Ta2Ti4C3N3 (P3m1)

This crystal was derived from Ta2Nb4C3N3 (P3m1; itself made from NbN by substitution) by replacing Nb by Ti.

Method
We optimised the atoms and lattice with plane-wave r2SCAN, keeping the symmetry. For comparison we relaxed it with the hybrid HSE06.

Computing times, on virtual CPUs of a shared AMD EPYC server
Method | k-points | One run
r2SCAN | 12×12×2 | 89 s on 1 CPU
r2SCAN+SOC | 12×12×2 | 2.2 min on 1 CPU
HSE06 | 11×11×2 | 81 s on 4 CPUs
One run is the wall time to compute the 12-atom cell from scratch, at fixed geometry with those k-points, plus any analysis of its bands, orbitals and charges, which differs between methods.

The formation energy's elemental references include diamond-cubic C. The resistivity is only the part that phonons cause in a perfect, ordered crystal, by the Boltzmann equation with harmonic phonons and no thermal expansion. In tests, half of 74 compounds measured 1.1 to 2 times r2SCAN's value, or 1.2 to 2.1 times PBEsol's, in part from their defects. A quarter measured more, carbides often several times as much, and a few about a third less than was computed. Spin-orbit coupling is left out, and can matter with Ta: in tests with Ta, W, Re, Ir and Pt, leaving it out put the resistivity 4 to 36% low. The mean over directions is the inverse of the mean conductivity, and is near a polycrystal's value. HSE06 tends to make a metal's bands too wide and its moments too large, so a GGA is often nearer to measurement.

Properties
Method | Formation energy (eV/atom) | Volume per atom (Å³) | Resistivity from phonons at 300 K (mean over directions), in μΩ cm
r2SCAN | −1.218 | 10.21 | 49.7
HSE06 | −1.166 | 10.06 | n/a

It has no band gap in r2SCAN, and the states at the Fermi level are mainly Ti d and Ta d. It has none in HSE06 either.

Stability
At 0 K, r2SCAN finds no imaginary vibration in a supercell of 600 atoms.

Structure
{"space_group": "P3m1 (No. 156)", "abc_angstrom": [3.009, 3.009, 15.619], "angles": [90, 90, 120], "sites": [["C", "1a", 0, 0, 0.0019], ["C", "1a", 0, 0, 0.4997], ["C", "1a", 0, 0, 0.6658], ["N", "1a", 0, 0, 0.167], ["N", "1a", 0, 0, 0.3287], ["N", "1a", 0, 0, 0.8363], ["Ti", "1c", 0.6667, 0.3333, 0.2444], ["Ti", "1b", 0.3333, 0.6667, 0.0823], ["Ti", "1c", 0.6667, 0.3333, 0.5838], ["Ti", "1c", 0.6667, 0.3333, 0.9237], ["Ta", "1b", 0.3333, 0.6667, 0.4179], ["Ta", "1b", 0.3333, 0.6667, 0.7485]]}